Crystal record: Cs2TaBr2Cl2I2 (Fmmm)

This crystal was derived from Cs2NbCl4I2 (I4/mmm) by replacing Nb by Ta, then replacing 50% of the Cl by Br in an ordered pattern.

How was it computed?
We optimised the atoms and lattice with plane-wave r2SCAN in our DFT code, keeping the symmetry. For comparison we relaxed it with the hybrid HSE06 (our DFT code), PBEsol (our DFT code) and r2SCAN+SOC (our DFT code).

Computing times, on virtual CPUs of a shared AMD EPYC server
Method | k-points | One run
r2SCAN (our DFT code) | 6×6×6 | 2 min on 1 CPU
PBEsol (our DFT code) | 6×6×6 | 62 s on 1 CPU
r2SCAN-L (VASP) | 6×6×6 | not given
r2SCAN+SOC (our DFT code) | 6×6×6 | 1.9 min on 4 CPUs
HSE06 (our DFT code) | 6×6×6 | 57 s on 12 CPUs
HSE12s (our DFT code) | 6×6×6 | 46 s on 12 CPUs
One run is the wall time to compute the 9-atom cell from scratch, at fixed geometry with those k-points, plus any analysis of its bands, orbitals and charges, which differs between methods.

The formation energy's elemental references include the Br2 molecule and the I2 molecule. HSE06 tends to make a metal's bands too wide and its moments too large, so a GGA is often nearer to measurement. The density of states is a broadened average over interpolated bands, and can be 20% or more from the value at the Fermi level itself. A review of the runs doubts the band gap and density of states, as a missing or small moment may come from starting with too little spin, or none.

Where are the atoms?
{"space_group": "Fmmm (No. 69)", "abc_angstrom": [10.838, 10.899, 11.474], "angles": [90, 90, 90], "sites": [["Br", "8i", 0, 0, 0.226], ["Cl", "8g", 0.2193, 0, 0], ["Ta", "4a", 0, 0, 0], ["I", "8h", 0, 0.258, 0], ["Cs", "8f", 0.25, 0.25, 0.25]]}

What does the calculation predict?
Property | Method and value
Formation energy (eV/atom) | r2SCAN gives −1.619, HSE06 gives −1.472, PBEsol gives −1.452, r2SCAN+SOC gives −1.620
Volume per atom (Å³) | r2SCAN gives 37.65, HSE06 gives 39.36, PBEsol gives 35.28, r2SCAN+SOC gives 37.69
Density of states within 0.4 eV of E_F (states/eV per atom) | r2SCAN gives 0.71, HSE06 gives 0.33, PBEsol gives 0.75, r2SCAN+SOC gives 0.60

It has no band gap in r2SCAN, and the states at the Fermi level are mainly Ta d. It has none in HSE06 or HSE12s either.

What is known of its stability?
At 0 K, r2SCAN finds a vibration that is very soft or unstable, though local-orbital PBEsol in the program CP2K finds no imaginary vibration at the zone centre.